Relaxed structures: Li2O

In Li2O, one Li atom in 32 was replaced by Al or Mn. All runs used one cell of 48 atoms, in which the atoms and the lattice relaxed.

Al substituting for Li in Li2O (Fm-3m), 1 in 32, relaxed in r2SCAN (doubtful):
{"group": "I-43m", "cell": {"a": 9.275}, "sites": [["Al", "2a", 0, 0, 0], ["Li", "6b", 0, 0, 0.5], ["Li", "8c", 0.2474, 0.2474, 0.2474], ["Li", "12d", 0, 0.25, 0.5], ["Li", "12e", 0, 0, 0.2668], ["Li", "24g", 0.0081, 0.253, 0.747], ["O", "8c", 0.1134, 0.1134, 0.1134], ["O", "24g", 0.1235, 0.3732, 0.3732]]}

Al substituting for Li in Li2O (Fm-3m), 1 in 32, relaxed in PBEsol:
{"group": "I-43m", "cell": {"a": 9.287}, "sites": [["Al", "2a", 0, 0, 0], ["Li", "6b", 0, 0, 0.5], ["Li", "8c", 0.2474, 0.2474, 0.2474], ["Li", "12d", 0, 0.25, 0.5], ["Li", "12e", 0, 0, 0.2668], ["Li", "24g", 0.0081, 0.2529, 0.7471], ["O", "8c", 0.1137, 0.1137, 0.1137], ["O", "24g", 0.1234, 0.3733, 0.3733]]}

Al substituting for Li in Li2O (Fm-3m), 1 in 32, relaxed in r2SCAN+rVV10:
{"group": "I-43m", "cell": {"a": 9.253}, "sites": [["Al", "2a", 0, 0, 0], ["Li", "6b", 0, 0, 0.5], ["Li", "8c", 0.2473, 0.2473, 0.2473], ["Li", "12d", 0, 0.25, 0.5], ["Li", "12e", 0, 0, 0.2669], ["Li", "24g", 0.008, 0.2529, 0.7471], ["O", "8c", 0.1138, 0.1138, 0.1138], ["O", "24g", 0.1233, 0.3732, 0.3732]]}

Mn substituting for Li in Li2O (Fm-3m), 1 in 32, spin-polarized, relaxed in r2SCAN:
{"group": "I-43m", "cell": {"a": 9.222}, "sites": [["Li", "6b", 0, 0, 0.5], ["Li", "8c", 0.2474, 0.2474, 0.7526], ["Li", "12d", 0, 0.25, 0.5], ["Li", "12e", 0, 0, 0.2605], ["Li", "24g", 0.0001, 0.2505, 0.2505], ["Mn", "2a", 0, 0, 0], ["O", "8c", 0.1307, 0.1307, 0.1307], ["O", "24g", 0.1235, 0.3755, 0.3755]]}

Mn substituting for Li in Li2O (Fm-3m), 1 in 32, spin-polarized, relaxed in PBEsol:
{"group": "I-43m", "cell": {"a": 9.225}, "sites": [["Li", "6b", 0, 0, 0.5], ["Li", "8c", 0.2481, 0.2481, 0.7519], ["Li", "12d", 0, 0.25, 0.5], ["Li", "12e", 0, 0, 0.2595], ["Li", "24g", 0.0003, 0.2504, 0.7496], ["Mn", "2a", 0, 0, 0], ["O", "8c", 0.1297, 0.1297, 0.1297], ["O", "24g", 0.1239, 0.3753, 0.3753]]}

Mn substituting for Li in Li2O (Fm-3m), 1 in 32, spin-polarized, relaxed in r2SCAN+rVV10:
{"group": "I-43m", "cell": {"a": 9.201}, "sites": [["Li", "6b", 0, 0, 0.5], ["Li", "8c", 0.2474, 0.2474, 0.7526], ["Li", "12d", 0, 0.25, 0.5], ["Li", "12e", 0, 0, 0.2604], ["Li", "24g", 0.0001, 0.2506, 0.2506], ["Mn", "2a", 0, 0, 0], ["O", "8c", 0.1307, 0.1307, 0.1307], ["O", "24g", 0.1235, 0.3755, 0.3755]]}
